Relaxed structures: Mo3WTe8

Biaxial strain was applied to Mo3WTe8 in the (010) plane. Positive strain is tensile. Indices refer to the conventional cell of the ordered crystal (Imm2). On the hexagonal axes of the simpler crystal in which Mo and W aren't told apart, (010) is of the type {0001}. The atoms and the rest of the lattice relaxed, so that the only stress is the imposed one.

Mo3WTe8 (Imm2), -0.75% biaxial strain in the (010) plane, relaxed in r2SCAN+rVV10 (VASP):
{"group": "Imm2", "cell": {"a": 3.52, "b": 28.529, "c": 6.097}, "sites": [["Mo", "2b", 0, 0.5, 0.6676], ["Mo", "4d", 0, 0.25, 0.3332], ["Te", "4d", 0, 0.0635, 0.3331], ["Te", "4d", 0, 0.1867, 0.6666], ["Te", "4d", 0, 0.3133, 0.6666], ["Te", "4d", 0, 0.4367, 0.3338], ["W", "2a", 0, 0, 0.6658]]}

Mo3WTe8 (Imm2), -0.75% biaxial strain in the (010) plane, relaxed in rev-vdW-DF2 (VASP):
{"group": "Imm2", "cell": {"a": 3.509, "b": 28.242, "c": 6.077}, "sites": [["Mo", "2b", 0, 0.5, 0.6674], ["Mo", "4d", 0, 0.25, 0.3333], ["Te", "4d", 0, 0.0648, 0.3327], ["Te", "4d", 0, 0.1854, 0.6666], ["Te", "4d", 0, 0.3146, 0.6667], ["Te", "4d", 0, 0.4353, 0.334], ["W", "2a", 0, 0, 0.6659]]}

Mo3WTe8 (Imm2), +0.75% biaxial strain in the (010) plane, relaxed in r2SCAN+rVV10 (VASP):
{"group": "Imm2", "cell": {"a": 3.573, "b": 28.302, "c": 6.189}, "sites": [["Mo", "2b", 0, 0.5, 0.6677], ["Mo", "4d", 0, 0.25, 0.3331], ["Te", "4d", 0, 0.0633, 0.3334], ["Te", "4d", 0, 0.1869, 0.6664], ["Te", "4d", 0, 0.3131, 0.6665], ["Te", "4d", 0, 0.4369, 0.3337], ["W", "2a", 0, 0, 0.6659]]}

Mo3WTe8 (Imm2), +0.75% biaxial strain in the (010) plane, relaxed in rev-vdW-DF2 (VASP):
{"group": "Imm2", "cell": {"a": 3.562, "b": 28.028, "c": 6.169}, "sites": [["Mo", "2b", 0, 0.5, 0.6675], ["Mo", "4d", 0, 0.25, 0.3332], ["Te", "4d", 0, 0.0646, 0.333], ["Te", "4d", 0, 0.1856, 0.6665], ["Te", "4d", 0, 0.3144, 0.6666], ["Te", "4d", 0, 0.4355, 0.3339], ["W", "2a", 0, 0, 0.6659]]}

Mo3WTe8 (Imm2), +1.5% biaxial strain in the (010) plane, relaxed in r2SCAN+rVV10 (VASP):
{"group": "Imm2", "cell": {"a": 3.6, "b": 28.194, "c": 6.235}, "sites": [["Mo", "2b", 0, 0.5, 0.3323], ["Mo", "4d", 0, 0.25, 0.6668], ["Te", "4d", 0, 0.0632, 0.6666], ["Te", "4d", 0, 0.1869, 0.3335], ["Te", "4d", 0, 0.313, 0.3334], ["Te", "4d", 0, 0.437, 0.6665], ["W", "2a", 0, 0, 0.3342]]}

Mo3WTe8 (Imm2), +1.5% biaxial strain in the (010) plane, relaxed in rev-vdW-DF2 (VASP):
{"group": "Imm2", "cell": {"a": 3.588, "b": 27.918, "c": 6.215}, "sites": [["Mo", "2b", 0, 0.5, 0.6676], ["Mo", "4d", 0, 0.25, 0.3332], ["Te", "4d", 0, 0.0645, 0.3331], ["Te", "4d", 0, 0.1857, 0.6665], ["Te", "4d", 0, 0.3143, 0.6666], ["Te", "4d", 0, 0.4356, 0.3339], ["W", "2a", 0, 0, 0.666]]}

Mo3WTe8 (Imm2), +1.5% biaxial strain in the (010) plane, other dimensions held, relaxed in r2SCAN+rVV10 (VASP):
{"group": "Imm2", "cell": {"a": 3.6, "b": 28.42, "c": 6.235}, "sites": [["Mo", "2b", 0, 0.5, 0.3324], ["Mo", "4d", 0, 0.25, 0.6667], ["Te", "4d", 0, 0.0627, 0.6667], ["Te", "4d", 0, 0.1874, 0.3334], ["Te", "4d", 0, 0.3126, 0.3333], ["Te", "4d", 0, 0.4375, 0.6665], ["W", "2a", 0, 0, 0.3343]]}

Mo3WTe8 (Imm2), +1.5% biaxial strain in the (010) plane, other dimensions held, relaxed in rev-vdW-DF2 (VASP):
{"group": "Imm2", "cell": {"a": 3.588, "b": 28.136, "c": 6.215}, "sites": [["Mo", "2b", 0, 0.5, 0.6676], ["Mo", "4d", 0, 0.25, 0.3332], ["Te", "4d", 0, 0.064, 0.3331], ["Te", "4d", 0, 0.1861, 0.6665], ["Te", "4d", 0, 0.3139, 0.6665], ["Te", "4d", 0, 0.4361, 0.3339], ["W", "2a", 0, 0, 0.666]]}
